Relaxed structures: Zr2Pd

Shear strain was applied to Zr2Pd between [110] and [001]. The strain is the decrease of the right angle between them, in hundredths of a radian. Only the atoms relaxed in the strained cells.

Zr2Pd (I4/mmm), relaxed in LDA (VASP):
{"group": "I4/mmm", "cell": {"a": 3.293, "c": 10.492}, "sites": [["Pd", "2a", 0, 0, 0], ["Zr", "4e", 0, 0, 0.3438]]}

Zr2Pd (I4/mmm), relaxed in OFR2 (VASP):
{"group": "I4/mmm", "cell": {"a": 3.319, "c": 10.687}, "sites": [["Pd", "2a", 0, 0, 0], ["Zr", "4e", 0, 0, 0.3437]]}

Zr2Pd (I4/mmm), +1.5% shear strain between [110] and [001], relaxed in r2SCAN (our DFT code):
{"group": "C2/m", "cell": {"a": 4.721, "b": 4.721, "c": 5.85, "beta": 112.94}, "sites": [["Pd", "2a", 0, 0, 0], ["Zr", "4i", 0.158, 0.5, 0.3129]]}

Zr2Pd (I4/mmm), +1.5% shear strain between [110] and [001], relaxed in PBEsol (our DFT code):
{"group": "C2/m", "cell": {"a": 4.687, "b": 4.687, "c": 5.763, "beta": 113.13}, "sites": [["Pd", "2a", 0, 0, 0], ["Zr", "4i", 0.1576, 0.5, 0.3126]]}

Zr2Pd (I4/mmm), +1.5% shear strain between [110] and [001], relaxed in LDA (VASP):
{"group": "C2/m", "cell": {"a": 4.657, "b": 4.657, "c": 5.708, "beta": 113.21}, "sites": [["Pd", "2a", 0, 0, 0], ["Zr", "4i", 0.1574, 0.5, 0.3123]]}

Zr2Pd (I4/mmm), +1.5% shear strain between [110] and [001], relaxed in r2SCAN+SOC (our DFT code):
{"group": "C2/m", "cell": {"a": 4.721, "b": 4.721, "c": 5.849, "beta": 112.94}, "sites": [["Pd", "2a", 0, 0, 0], ["Zr", "4i", 0.1579, 0.5, 0.3129]]}

Zr2Pd (I4/mmm), +1.5% shear strain between [110] and [001], relaxed in OFR2 (VASP):
{"group": "C2/m", "cell": {"a": 4.694, "b": 4.694, "c": 5.804, "beta": 112.99}, "sites": [["Pd", "2a", 0, 0, 0], ["Zr", "4i", 0.1576, 0.5, 0.3126]]}

Zr2Pd (I4/mmm), +1.5% shear strain between [110] and [001], relaxed in HSE06 (our DFT code):
{"group": "C2/m", "cell": {"a": 4.69, "b": 4.69, "c": 5.902, "beta": 112.55}, "sites": [["Pd", "2a", 0, 0, 0], ["Zr", "4i", 0.159, 0.5, 0.3142]]}

Zr2Pd (I4/mmm), +3% shear strain between [110] and [001], relaxed in r2SCAN (our DFT code):
{"group": "C2/m", "cell": {"a": 4.721, "b": 4.721, "c": 5.817, "beta": 112.21}, "sites": [["Pd", "2a", 0, 0, 0], ["Zr", "4i", 0.1595, 0.5, 0.3128]]}

Zr2Pd (I4/mmm), +3% shear strain between [110] and [001], relaxed in PBEsol (our DFT code):
{"group": "C2/m", "cell": {"a": 4.687, "b": 4.687, "c": 5.731, "beta": 112.41}, "sites": [["Pd", "2a", 0, 0, 0], ["Zr", "4i", 0.1589, 0.5, 0.3126]]}

Zr2Pd (I4/mmm), +3% shear strain between [110] and [001], relaxed in LDA (VASP):
{"group": "C2/m", "cell": {"a": 4.657, "b": 4.657, "c": 5.676, "beta": 112.49}, "sites": [["Pd", "2a", 0, 0, 0], ["Zr", "4i", 0.1586, 0.5, 0.3123]]}

Zr2Pd (I4/mmm), +3% shear strain between [110] and [001], relaxed in r2SCAN+SOC (our DFT code):
{"group": "C2/m", "cell": {"a": 4.721, "b": 4.721, "c": 5.816, "beta": 112.22}, "sites": [["Pd", "2a", 0, 0, 0], ["Zr", "4i", 0.1594, 0.5, 0.3128]]}

Zr2Pd (I4/mmm), +3% shear strain between [110] and [001], relaxed in OFR2 (VASP):
{"group": "C2/m", "cell": {"a": 4.695, "b": 4.694, "c": 5.772, "beta": 112.27}, "sites": [["Pd", "2a", 0, 0, 0], ["Zr", "4i", 0.159, 0.5, 0.3125]]}

Zr2Pd (I4/mmm), +3% shear strain between [110] and [001], relaxed in HSE06 (our DFT code):
{"group": "C2/m", "cell": {"a": 4.691, "b": 4.69, "c": 5.87, "beta": 111.82}, "sites": [["Pd", "2a", 0, 0, 0], ["Zr", "4i", 0.1608, 0.5, 0.3142]]}

Zr2Pd (I4/mmm), +4.5% shear strain between [110] and [001], relaxed in r2SCAN (our DFT code):
{"group": "C2/m", "cell": {"a": 4.722, "b": 4.721, "c": 5.785, "beta": 111.48}, "sites": [["Pd", "2a", 0, 0, 0], ["Zr", "4i", 0.161, 0.5, 0.3128]]}

Zr2Pd (I4/mmm), +4.5% shear strain between [110] and [001], relaxed in PBEsol (our DFT code):
{"group": "C2/m", "cell": {"a": 4.688, "b": 4.687, "c": 5.699, "beta": 111.68}, "sites": [["Pd", "2a", 0, 0, 0], ["Zr", "4i", 0.1601, 0.5, 0.3126]]}

Zr2Pd (I4/mmm), +4.5% shear strain between [110] and [001], relaxed in LDA (VASP):
{"group": "C2/m", "cell": {"a": 4.658, "b": 4.657, "c": 5.645, "beta": 111.76}, "sites": [["Pd", "2a", 0, 0, 0], ["Zr", "4i", 0.1597, 0.5, 0.3123]]}

Zr2Pd (I4/mmm), +4.5% shear strain between [110] and [001], relaxed in r2SCAN+SOC (our DFT code):
{"group": "C2/m", "cell": {"a": 4.722, "b": 4.721, "c": 5.784, "beta": 111.49}, "sites": [["Pd", "2a", 0, 0, 0], ["Zr", "4i", 0.1609, 0.5, 0.3128]]}

Zr2Pd (I4/mmm), +4.5% shear strain between [110] and [001], relaxed in OFR2 (VASP):
{"group": "C2/m", "cell": {"a": 4.695, "b": 4.694, "c": 5.74, "beta": 111.54}, "sites": [["Pd", "2a", 0, 0, 0], ["Zr", "4i", 0.1603, 0.5, 0.3125]]}

Zr2Pd (I4/mmm), +4.5% shear strain between [110] and [001], relaxed in HSE06 (our DFT code):
{"group": "C2/m", "cell": {"a": 4.692, "b": 4.69, "c": 5.838, "beta": 111.09}, "sites": [["Pd", "2a", 0, 0, 0], ["Zr", "4i", 0.1625, 0.5, 0.3143]]}
